Relaxed structures: TaVC2

Films of TaVC2 with (110) faces were cut to different thicknesses. Each has the bulk's composition, and bare surfaces. Indices refer to the conventional cell of the ordered crystal (P4/mmm). On the cubic axes of the simpler crystal in which V and Ta aren't told apart, (110) is of the type {100}. The in-plane lattice was held at the bulk's, and all atoms relaxed.

The (110) surface of TaVC2 (P4/mmm), 4.3 Å film, relaxed in PBEsol (VASP):
8
Lattice="4.2976 0 0 0 4.3199 0 0 0 15.1599" pbc="T T F"
C 0 0 6.495
C 2.149 2.16 6.49
Ta 2.149 0 6.566
V 0 2.16 6.656
V 0 0 8.504
Ta 2.149 2.16 8.594
C 2.149 0 8.67
C 0 2.16 8.665

The (110) surface of TaVC2 (P4/mmm), 6.5 Å film, relaxed in PBEsol (VASP):
12
Lattice="4.2976 0 0 0 4.3199 0 0 0 17.3198" pbc="T T F"
C 2.149 2.16 6.429
C 0 0 6.479
Ta 2.149 0 6.611
V 0 2.16 6.694
V 0 0 8.66
C 2.149 0 8.66
C 0 2.16 8.66
Ta 2.149 2.16 8.66
V 0 2.16 10.625
Ta 2.149 0 10.709
C 0 0 10.841
C 2.149 2.16 10.891

The (110) surface of TaVC2 (P4/mmm), 8.6 Å film, relaxed in PBEsol (VASP):
16
Lattice="4.2976 0 0 0 4.3199 0 0 0 19.4797" pbc="T T F"
C 2.149 2.16 6.45
C 0 0 6.509
Ta 2.149 0 6.598
V 0 2.16 6.702
C 2.149 0 8.624
C 0 2.16 8.632
V 0 0 8.73
Ta 2.149 2.16 8.714
C 0 0 10.848
Ta 2.149 0 10.766
V 0 2.16 10.75
C 2.149 2.16 10.856
V 0 0 12.777
Ta 2.149 2.16 12.882
C 2.149 0 13.03
C 0 2.16 12.971

The (110) surface of TaVC2 (P4/mmm), 10.8 Å film, relaxed in PBEsol (VASP):
20
Lattice="4.2976 0 0 0 4.3199 0 0 0 21.6397" pbc="T T F"
C 0 0 6.474
C 2.149 2.16 6.46
Ta 2.149 0 6.592
V 0 2.16 6.698
C 2.149 0 8.639
V 0 0 8.711
C 0 2.16 8.663
Ta 2.149 2.16 8.683
C 0 0 10.82
Ta 2.149 0 10.82
V 0 2.16 10.82
C 2.149 2.16 10.82
V 0 0 12.928
C 2.149 0 13.001
C 0 2.16 12.977
Ta 2.149 2.16 12.957
V 0 2.16 14.942
Ta 2.149 0 15.048
C 0 0 15.166
C 2.149 2.16 15.179
